Relaxed structures: Si16C15N

A second N atom was put on C sites at different distances from the first, in N-doped SiC. All runs used one cell of 32 atoms, in which the atoms and the lattice relaxed.

Si16C15N (I-43m), relaxed in PBEsol (VASP):
{"group": "I-43m", "cell": {"a": 8.693}, "sites": [["C", "6b", 0, 0, 0.5], ["C", "24g", 0.0006, 0.2488, 0.7512], ["N", "2a", 0, 0, 0], ["Si", "8c", 0.1266, 0.1266, 0.1266], ["Si", "24g", 0.1248, 0.3746, 0.3746]]}

Si8C7N (Fmm2), close pair, relaxed in PBEsol (VASP):
{"group": "Fmm2", "cell": {"a": 12.255, "b": 12.262, "c": 8.678}, "sites": [["C", "8c", 0, 0.1261, 0.3743], ["C", "8d", 0.1232, 0, 0.6274], ["C", "8d", 0.1245, 0, 0.1225], ["C", "16e", 0.124, 0.2494, 0.1251], ["C", "16e", 0.2488, 0.125, 0.8756], ["N", "8c", 0, 0.1234, 0.8747], ["Si", "4a", 0, 0, 0.0025], ["Si", "4a", 0, 0, 0.4995], ["Si", "8b", 0.25, 0.25, 0.0008], ["Si", "8c", 0, 0.2486, 0.5015], ["Si", "8d", 0.2493, 0, 0.5008], ["Si", "16e", 0.1254, 0.1246, 0.2497], ["Si", "16e", 0.1264, 0.1253, 0.748]]}

Si8C7N (P-4m2), far pair, spin-polarized, relaxed in PBEsol (VASP):
{"group": "P-4m2", "cell": {"a": 6.137, "c": 4.328}, "sites": [["C", "1b", 0.5, 0.5, 0], ["C", "2g", 0, 0.5, 0.0024], ["C", "4i", 0.2476, 0.2476, 0.5], ["N", "1a", 0, 0, 0], ["Si", "4j", 0, 0.2541, 0.7479], ["Si", "4k", 0.2496, 0.5, 0.2518]]}
